Relaxed structures: BaAgBi

One point defect at a time was put into BaAgBi: Ag vacancy; Bi vacancy; Kr interstitial. The perfect cell has 24 atoms. Its lattice was held, and the atoms relaxed.

BaAgBi (P-6m2), relaxed in r2SCAN:
{"group": "P-6m2", "cell": {"a": 4.933, "c": 4.832}, "sites": [["Ag", "1f", "2/3", "1/3", 0.5], ["Ba", "1a", 0, 0, 0], ["Bi", "1d", "1/3", "2/3", 0.5]]}

BaAgBi (P-6m2), relaxed in PBEsol:
{"group": "P-6m2", "cell": {"a": 4.868, "c": 4.747}, "sites": [["Ag", "1f", "2/3", "1/3", 0.5], ["Ba", "1a", 0, 0, 0], ["Bi", "1d", "1/3", "2/3", 0.5]]}

A neutral Ag vacancy in BaAgBi (P-6m2), 24-atom cell, relaxed in r2SCAN:
{"group": "P-6m2", "cell": {"a": 9.866, "c": 9.664}, "sites": [["Ag", "1a", 0, 0, 0], ["Ag", "3j", 0.0002, 0.5001, 0], ["Ag", "3k", 0.5036, 0.0072, 0.5], ["Ba", "2i", "2/3", "1/3", 0.2566], ["Ba", "6n", 0.1653, 0.3306, 0.2541], ["Bi", "1c", "1/3", "2/3", 0], ["Bi", "1d", "1/3", "2/3", 0.5], ["Bi", "3j", 0.3331, 0.1666, 0], ["Bi", "3k", 0.3233, 0.1616, 0.5]]}

A neutral Ag vacancy in BaAgBi (P-6m2), 24-atom cell, relaxed in PBEsol:
{"group": "P-6m2", "cell": {"a": 9.735, "c": 9.495}, "sites": [["Ag", "1e", "2/3", "1/3", 0], ["Ag", "3j", 0.1666, 0.3332, 0], ["Ag", "3k", 0.1704, 0.3408, 0.5], ["Ba", "2h", "1/3", "2/3", 0.257], ["Ba", "6n", 0.3353, 0.1677, 0.2539], ["Bi", "1a", 0, 0, 0], ["Bi", "1b", 0, 0, 0.5], ["Bi", "3j", 0.5001, 0.0002, 0], ["Bi", "3k", 0.5062, 0.0124, 0.5]]}

A neutral Bi vacancy in BaAgBi (P-6m2), 24-atom cell, relaxed in r2SCAN:
{"group": "P-6m2", "cell": {"a": 9.866, "c": 9.664}, "sites": [["Ag", "1e", "2/3", "1/3", 0], ["Ag", "1f", "2/3", "1/3", 0.5], ["Ag", "3j", 0.1667, 0.3334, 0], ["Ag", "3k", 0.1556, 0.3112, 0.5], ["Ba", "2h", "1/3", "2/3", 0.2522], ["Ba", "6n", 0.336, 0.168, 0.2518], ["Bi", "1a", 0, 0, 0], ["Bi", "3j", 0.0001, 0.5, 0], ["Bi", "3k", 0.0036, 0.5018, 0.5]]}

A neutral Bi vacancy in BaAgBi (P-6m2), 24-atom cell, relaxed in PBEsol:
{"group": "P-6m2", "cell": {"a": 9.735, "c": 9.495}, "sites": [["Ag", "1a", 0, 0, 0], ["Ag", "1b", 0, 0, 0.5], ["Ag", "3j", 0.0001, 0.5, 0], ["Ag", "3k", 0.0199, 0.5099, 0.5], ["Ba", "2i", "2/3", "1/3", 0.2516], ["Ba", "6n", 0.1653, 0.3306, 0.2514], ["Bi", "1c", "1/3", "2/3", 0], ["Bi", "3j", 0.3336, 0.1668, 0], ["Bi", "3k", 0.3366, 0.1683, 0.5]]}

A neutral Kr interstitial in BaAgBi (P-6m2), 24-atom cell, relaxed in r2SCAN:
{"group": "P-6m2", "cell": {"a": 9.866, "c": 9.664}, "sites": [["Ag", "2i", "2/3", "1/3", 0.3106], ["Ag", "6n", 0.1683, 0.3365, 0.2553], ["Ba", "1c", "1/3", "2/3", 0], ["Ba", "1d", "1/3", "2/3", 0.5], ["Ba", "3j", 0.3032, 0.1516, 0], ["Ba", "3k", 0.3281, 0.1641, 0.5], ["Bi", "2g", 0, 0, 0.2562], ["Bi", "6n", 0.0002, 0.5001, 0.2537], ["Kr", "1e", "2/3", "1/3", 0]]}

A neutral Kr interstitial in BaAgBi (P-6m2), 24-atom cell, relaxed in PBEsol:
{"group": "P-6m2", "cell": {"a": 9.735, "c": 9.495}, "sites": [["Ag", "2g", 0, 0, 0.3189], ["Ag", "6n", 0.5017, 0.0035, 0.2555], ["Ba", "1e", "2/3", "1/3", 0], ["Ba", "1f", "2/3", "1/3", 0.5], ["Ba", "3j", 0.1816, 0.3633, 0], ["Ba", "3k", 0.1705, 0.3411, 0.5], ["Bi", "2h", "1/3", "2/3", 0.2563], ["Bi", "6n", 0.3321, 0.1661, 0.2531], ["Kr", "1a", 0, 0, 0]]}
